Relaxed structures: InBr

Sheets with different numbers of (010) layers were taken from layered InBr, stacked as in the bulk. Each sheet stands free in vacuum, and its atoms and in-plane lattice relaxed.

InBr (Cmcm), relaxed in rev-vdW-DF2 (VASP):
{"group": "Cmcm", "cell": {"a": 4.51, "b": 12.341, "c": 4.629}, "sites": [["Br", "4c", 0, 0.1474, 0.25], ["In", "4c", 0, 0.3932, 0.25]]}

A sheet of InBr (Cmcm), 1 layer, relaxed in rev-vdW-DF2 (VASP):
4
Lattice="4.5617 0 0 0 4.5617 0 0 0 16.5133" pbc="T T F"
In 1.14 2.281 6.472
Br 3.421 0 7.025
Br 1.14 2.281 9.488
In 3.421 0 10.041

A sheet of InBr (Cmcm), 1 layer, relaxed in LDA (CP2K):
4
Lattice="4.4108 0 0 0 4.4108 0 0 0 16.5133" pbc="T T F"
In 1.103 2.205 6.502
Br 3.308 0 7.064
Br 1.103 2.205 9.449
In 3.308 0 10.011

A sheet of InBr (Cmcm), 2 layers, relaxed in rev-vdW-DF2 (VASP):
8
Lattice="4.5967 0 0 0 4.5276 0 0 0 22.8541" pbc="T T F"
In 1.149 2.264 6.567
Br 3.447 0 7.088
Br 1.149 2.264 9.593
In 3.447 0 10.115
In 1.149 0 12.739
Br 3.447 2.264 13.262
Br 1.149 0 15.766
In 3.447 2.264 16.287

A sheet of InBr (Cmcm), 2 layers, relaxed in LDA (CP2K):
8
Lattice="4.4198 0 0 0 4.4216 0 0 0 22.8541" pbc="T T F"
In 1.105 2.211 6.723
Br 3.315 0 7.262
Br 1.105 2.211 9.671
In 3.315 0 10.223
In 1.105 0 12.631
Br 3.315 2.211 13.183
Br 1.105 0 15.592
In 3.315 2.211 16.131

A sheet of InBr (Cmcm), 3 layers, relaxed in rev-vdW-DF2 (VASP):
12
Lattice="4.6021 0 0 0 4.5261 0 0 0 29.1948" pbc="T T F"
In 1.151 2.263 6.646
Br 3.452 0 7.165
Br 1.151 2.263 9.671
In 3.452 0 10.193
In 1.151 0 12.824
Br 3.452 2.263 13.335
Br 1.151 0 15.86
In 3.452 2.263 16.371
In 1.151 2.263 19.002
Br 3.452 0 19.523
Br 1.151 2.263 22.029
In 3.452 0 22.549

A sheet of InBr (Cmcm), 3 layers, relaxed in LDA (CP2K):
12
Lattice="4.4212 0 0 0 4.4216 0 0 0 29.1948" pbc="T T F"
In 1.105 2.211 6.923
Br 3.316 0 7.462
Br 1.105 2.211 9.869
In 3.316 0 10.422
In 1.105 0 12.838
Br 3.316 2.211 13.393
Br 1.105 0 15.801
In 3.316 2.211 16.356
In 1.105 2.211 18.773
Br 3.316 0 19.326
Br 1.105 2.211 21.733
In 3.316 0 22.272
